Al7PAs6 (Imm2)

The starting structure is that of AlAs (F-43m), with 1/7 of the As replaced by P in one ordered arrangement.

The geometry is from PBE (GPAW, 350 eV cutoff) under symmetry constraints. Single-point runs followed with the hybrid HSE06@PBE (GPAW) and r2SCAN (GPAW). Values from the machine-learned potential PET-OMat-S follow a separate relaxation.

Computing times, on virtual CPUs of a shared server
Method | k-points | One run
PBE (GPAW) | 6×6×6 | 4.9 min on 8 CPUs
r2SCAN (GPAW) | 6×6×6 | 27 min on 6 CPUs
HSE06@PBE (GPAW) | 3×3×3 | 8.7 min on 4 CPUs
PET-OMat-S | n/a | under 1 s on 1 CPU
One run is the wall time to compute the 14-atom cell from scratch, at fixed geometry with those k-points, plus any analysis of its bands, orbitals and charges, which differs between methods.

The formation energy's elemental references include orthorhombic P.

Orthorhombic, Imm2 (No. 44), with a = 4.035 Å, b = 28.233 Å, c = 5.698 Å
Al 2a (0, 0, 0.986), 4d (0, 0.4312, 0.003), 4d (0, 0.1422, 0.002), 4d (0, 0.2864, 0.002)
P 2b (0, 1/2, 0.250)
As 4d (0, 0.0700, 0.249), 4d (0, 0.3586, 0.250), 4d (0, 0.2143, 0.251)

At 0 K, PET-OMat-S finds no imaginary vibration at the zone centre.

Property | Method and value
Band gap (eV) | PBE gives 1.45, HSE06@PBE gives 2.14, r2SCAN gives 1.80
Formation energy (eV/atom) | PBE gives −0.504, PET-OMat-S gives −0.499
Volume per atom (Å³) | PBE gives 23.18, PET-OMat-S gives 23.14
Bulk modulus (GPa) | PET-OMat-S gives 69

In PBE the gap is direct; the valence edge is mainly As p; the conduction edge is mainly Al p and As s.